Relaxed structures: SrSc2In3

Films of SrSc2In3 with (101) faces were cut to different thicknesses. Each has the bulk's composition, and bare surfaces. Indices refer to the conventional cell of the ordered crystal (P4/mmm). The in-plane lattice was held at the bulk's, and all atoms relaxed.

The (101) surface of SrSc2In3 (P4/mmm), 3.5 Å film, relaxed in r2SCAN:
6
Lattice="11.8961 0 0 0 3.6854 0 0 0 15.4232" pbc="T T F"
Sc 6.855 0 6.71
In 1.566 1.843 6.812
Sr 10.768 0 7.712
In 4.82 1.843 7.712
In 8.074 1.843 8.611
Sc 2.785 0 8.713

The (101) surface of SrSc2In3 (P4/mmm), 3.5 Å film, relaxed in PBEsol:
6
Lattice="11.81 0 0 0 3.6304 0 0 0 15.4232" pbc="T T F"
Sc 6.83 0 6.706
In 1.576 1.815 6.79
Sr 10.691 0 7.712
In 4.786 1.815 7.712
In 7.995 1.815 8.633
Sc 2.741 0 8.717

The (101) surface of SrSc2In3 (P4/mmm), 6.9 Å film, relaxed in r2SCAN:
12
Lattice="11.8961 0 0 0 3.6854 0 0 0 18.8793" pbc="T T F"
Sc 6.761 0 6.829
In 1.518 1.843 6.842
In 4.558 1.843 7.445
Sr 10.676 0 7.49
In 8.066 1.843 8.836
Sc 2.697 0 8.978
Sc 5.816 0 9.901
In 0.447 1.843 10.043
Sr 9.733 0 11.39
In 3.956 1.843 11.434
In 6.996 1.843 12.037
Sc 1.752 0 12.05

The (101) surface of SrSc2In3 (P4/mmm), 6.9 Å film, relaxed in PBEsol:
12
Lattice="11.81 0 0 0 3.6304 0 0 0 18.8793" pbc="T T F"
In 1.525 1.815 6.849
Sc 6.758 0 6.869
Sr 10.592 0 7.477
In 4.55 1.815 7.477
In 8.043 1.815 8.889
Sc 2.671 0 8.981
Sc 5.781 0 9.898
In 0.408 1.815 9.991
Sr 9.669 0 11.402
In 3.902 1.815 11.403
Sc 1.694 0 12.011
In 6.927 1.815 12.03

The (101) surface of SrSc2In3 (P4/mmm), 10.4 Å film, relaxed in r2SCAN:
18
Lattice="11.8961 0 0 0 3.6854 0 0 0 22.3355" pbc="T T F"
Sc 6.727 0 6.824
In 1.536 1.843 6.813
Sr 10.715 0 7.437
In 4.556 1.843 7.404
In 8.094 1.843 8.691
Sc 2.686 0 8.94
Sc 5.872 0 9.949
In 0.494 1.843 10.03
Sr 9.641 0 11.168
In 3.693 1.843 11.168
In 6.891 1.843 12.305
Sc 1.514 0 12.386
Sc 4.7 0 13.395
In 11.188 1.843 13.645
Sr 8.567 0 14.899
In 2.83 1.843 14.931
Sc 0.658 0 15.511
In 5.85 1.843 15.522

The (101) surface of SrSc2In3 (P4/mmm), 10.4 Å film, relaxed in PBEsol:
18
Lattice="11.81 0 0 0 3.6304 0 0 0 22.3355" pbc="T T F"
Sc 6.695 0 6.878
In 1.514 1.815 6.863
Sr 10.614 0 7.495
In 4.521 1.815 7.456
In 8.024 1.815 8.767
Sc 2.65 0 8.969
Sc 5.811 0 9.961
In 0.465 1.815 10.059
Sr 9.571 0 11.168
In 3.666 1.815 11.168
In 6.867 1.815 12.277
Sc 1.521 0 12.375
Sc 4.682 0 13.366
In 11.119 1.815 13.569
Sr 8.528 0 14.84
In 2.812 1.815 14.88
Sc 0.637 0 15.457
In 5.818 1.815 15.473

The (101) surface of SrSc2In3 (P4/mmm), 13.8 Å film, relaxed in r2SCAN:
24
Lattice="11.8961 0 0 0 3.6854 0 0 0 25.7916" pbc="T T F"
Sc 6.743 0 6.767
In 1.6 1.843 6.819
Sr 10.743 0 7.326
In 4.585 1.843 7.465
In 8.147 1.843 8.615
Sc 2.712 0 9.014
Sc 5.933 0 9.9
In 0.459 1.843 9.923
Sr 9.639 0 11.12
In 3.818 1.843 11.223
Sc 1.494 0 12.236
In 6.854 1.843 12.21
Sc 4.764 0 13.556
In 11.3 1.843 13.581
In 2.44 1.843 14.568
Sr 8.515 0 14.672
Sc 0.325 0 15.891
In 5.799 1.843 15.868
Sc 3.546 0 16.777
In 10.007 1.843 17.176
In 1.673 1.843 18.327
Sr 7.411 0 18.465
Sc 11.411 0 19.024
In 4.658 1.843 18.973

The (101) surface of SrSc2In3 (P4/mmm), 13.8 Å film, relaxed in PBEsol:
24
Lattice="11.81 0 0 0 3.6304 0 0 0 25.7916" pbc="T T F"
Sc 6.693 0 6.871
In 1.53 1.815 6.895
Sr 10.592 0 7.425
In 4.518 1.815 7.527
In 8.024 1.815 8.783
Sc 2.65 0 9.057
Sc 5.801 0 9.941
In 0.416 1.815 9.968
Sr 9.594 0 11.177
In 3.719 1.815 11.264
In 6.841 1.815 12.161
Sc 1.43 0 12.273
Sc 4.783 0 13.519
In 11.182 1.815 13.63
In 2.494 1.815 14.528
Sr 8.429 0 14.615
In 5.797 1.815 15.823
Sc 0.412 0 15.851
Sc 3.562 0 16.735
In 9.999 1.815 17.008
In 1.695 1.815 18.264
Sr 7.431 0 18.367
Sc 11.33 0 18.92
In 4.683 1.815 18.897
